Relaxed structures: Ca6LaTe8

One point defect at a time was put into Ca6LaTe8: Te vacancy (6-fold site); Te interstitial; H interstitial. The perfect cell has 30 atoms. Its lattice was held, and the atoms relaxed.

A neutral Te vacancy (6-fold site) in Ca6LaTe8 (I4/mmm), 30-atom cell, relaxed in r2SCAN:
{"group": "P-4m2", "cell": {"a": 9.021, "c": 12.757}, "sites": [["Ca", "2e", 0, 0, 0.2342], ["Ca", "2f", 0.5, 0.5, 0.2476], ["Ca", "4h", 0.2507, 0.2507, 0], ["Ca", "4i", 0.264, 0.264, 0.5], ["La", "2g", 0, 0.5, 0.2505], ["Te", "1a", 0, 0, 0], ["Te", "1b", 0.5, 0.5, 0], ["Te", "1c", 0.5, 0.5, 0.5], ["Te", "2g", 0, 0.5, 0.5046], ["Te", "2g", 0, 0.5, 0.9992], ["Te", "8l", 0.2434, 0.2494, 0.7444]]}

A neutral Te vacancy (6-fold site) in Ca6LaTe8 (I4/mmm), 30-atom cell, relaxed in PBEsol:
{"group": "P-4m2", "cell": {"a": 8.877, "c": 12.555}, "sites": [["Ca", "2e", 0, 0, 0.2356], ["Ca", "2f", 0.5, 0.5, 0.2479], ["Ca", "4h", 0.2505, 0.2505, 0], ["Ca", "4i", 0.2626, 0.2626, 0.5], ["La", "2g", 0, 0.5, 0.2504], ["Te", "1a", 0, 0, 0], ["Te", "1b", 0.5, 0.5, 0], ["Te", "1c", 0.5, 0.5, 0.5], ["Te", "2g", 0, 0.5, 0.5066], ["Te", "2g", 0, 0.5, 0.9975], ["Te", "8l", 0.2418, 0.2515, 0.7449]]}

A neutral Te interstitial in Ca6LaTe8 (I4/mmm), 30-atom cell, relaxed in r2SCAN:
{"group": "P4/mmm", "cell": {"a": 9.021, "c": 12.757}, "sites": [["Ca", "2e", 0, 0.5, 0.5], ["Ca", "2f", 0, 0.5, 0], ["Ca", "8r", 0.2555, 0.2555, 0.2462], ["La", "1a", 0, 0, 0], ["La", "1d", 0.5, 0.5, 0.5], ["Te", "1b", 0, 0, 0.5], ["Te", "2g", 0, 0, 0.2628], ["Te", "2h", 0.5, 0.5, 0.2483], ["Te", "4i", 0, 0.5, 0.2512], ["Te", "4j", 0.2489, 0.2489, 0], ["Te", "4k", 0.2548, 0.2548, 0.5]]}

A neutral Te interstitial in Ca6LaTe8 (I4/mmm), 30-atom cell, relaxed in PBEsol:
{"group": "P4/mmm", "cell": {"a": 8.877, "c": 12.555}, "sites": [["Ca", "2e", 0, 0.5, 0.5], ["Ca", "2f", 0, 0.5, 0], ["Ca", "8r", 0.2535, 0.2535, 0.2443], ["La", "1a", 0, 0, 0], ["La", "1d", 0.5, 0.5, 0.5], ["Te", "1b", 0, 0, 0.5], ["Te", "2g", 0, 0, 0.251], ["Te", "2h", 0.5, 0.5, 0.2488], ["Te", "4i", 0, 0.5, 0.252], ["Te", "4j", 0.2532, 0.2532, 0], ["Te", "4k", 0.2496, 0.2496, 0.5]]}

A neutral H interstitial in Ca6LaTe8 (I4/mmm), 30-atom cell, relaxed in r2SCAN:
31
Lattice="-6.3787 -6.3787 0 -6.3787 6.3787 0 0 0 -12.7574" pbc="T T T"
Ca -9.566 -3.185 -12.727
Te -6.374 -3.186 -12.716
Te -3.232 -0.003 -12.734
Ca -9.566 3.18 -12.727
Te -6.374 3.18 -12.716
Te -9.614 -0.003 -12.643
Ca -6.339 -3.108 -9.551
Te -6.346 -0.003 -9.566
Ca -3.25 -0.003 -9.584
Ca -6.339 3.103 -9.551
Te -9.528 -3.2 -9.534
Ca -9.439 -0.003 -9.476
Te -9.528 3.194 -9.534
Te -12.699 -0.003 -9.424
H -0.873 -0.003 -8.006
Te -6.339 -3.217 -6.37
Te -3.082 -0.003 -6.393
Te -6.339 3.211 -6.37
Ca -9.529 -3.181 -6.34
Te -9.544 -0.003 -6.329
La -6.327 -0.003 -6.327
Ca -9.529 3.175 -6.34
Te -9.542 -3.19 -3.155
Ca -6.352 -3.185 -3.168
Te -12.735 -0.003 -3.214
Ca -3.166 -0.003 -3.173
Te -9.542 3.184 -3.155
Ca -6.352 3.179 -3.168
Ca -9.532 -0.003 -3.131
Te -6.345 -0.003 -3.123
La -0.049 -0.003 -0.086

A neutral H interstitial in Ca6LaTe8 (I4/mmm), 30-atom cell, relaxed in PBEsol:
31
Lattice="-6.2772 -6.2772 0 -6.2772 6.2772 0 0 0 -12.5551" pbc="T T T"
Ca -9.401 -3.134 -12.531
Te -6.261 -3.106 -12.517
Ca -9.401 3.129 -12.531
Te -6.261 3.1 -12.517
Te -9.405 -0.003 -12.448
Te -6.286 -0.003 -9.453
Ca -3.226 -0.003 -9.489
Te -9.398 -3.144 -9.387
Ca -6.258 -3.085 -9.393
Te -9.398 3.138 -9.387
Ca -6.258 3.079 -9.393
Ca -9.362 -0.003 -9.317
Te -0.046 -0.003 -9.208
H -1.245 -0.003 -7.799
Te -6.219 -3.183 -6.265
La -6.196 -0.003 -6.257
Te -2.92 -0.003 -6.35
Te -6.219 3.177 -6.265
Ca -9.359 -3.109 -6.247
Te -9.374 -0.003 -6.215
Ca -9.359 3.103 -6.247
Te -9.357 -3.143 -3.114
Ca -6.218 -3.139 -3.117
Te -12.481 -0.003 -3.137
Ca -9.335 -0.003 -3.071
Te -6.18 -0.003 -3.082
Ca -3.046 -0.003 -3.136
Te -9.357 3.137 -3.114
Ca -6.218 3.134 -3.117
Te -3.192 -0.003 -0.015
La -0.023 -0.003 -0.001
